Relaxed structures: BiVSe4

In BiVSe4, one Bi atom in 4 was replaced by Sn or Pb. All runs used one cell of 24 atoms, in which the atoms and the lattice relaxed.

Sn substituting for Bi in BiVSe4 (P-6m2), 1 in 4, spin-polarized, relaxed in PBE+D3(BJ) (GPAW):
{"group": "P-6m2", "cell": {"a": 6.995, "c": 12.922}, "sites": [["Bi", "3k", 0.5004, 0.0009, 0.5], ["Se", "2g", 0, 0, 0.1191], ["Se", "2h", "1/3", "2/3", 0.341], ["Se", "6n", 0.3176, 0.1588, 0.3458], ["Se", "6n", 0.5, 0, 0.1196], ["Sn", "1b", 0, 0, 0.5], ["V", "1c", "1/3", "2/3", 0], ["V", "3j", 0.3337, 0.1668, 0]]}

Pb substituting for Bi in BiVSe4 (P-6m2), 1 in 4, spin-polarized, relaxed in PBE+D3(BJ) (GPAW) (doubtful):
{"group": "P-6m2", "cell": {"a": 6.973, "c": 13.053}, "sites": [["Bi", "3k", 0.5002, 0.0005, 0.5], ["Pb", "1b", 0, 0, 0.5], ["Se", "2g", 0, 0, 0.1184], ["Se", "2h", "1/3", "2/3", 0.3415], ["Se", "6n", 0.0002, 0.5001, 0.1185], ["Se", "6n", 0.3374, 0.1687, 0.341], ["V", "1c", "1/3", "2/3", 0], ["V", "3j", 0.3336, 0.1668, 0]]}
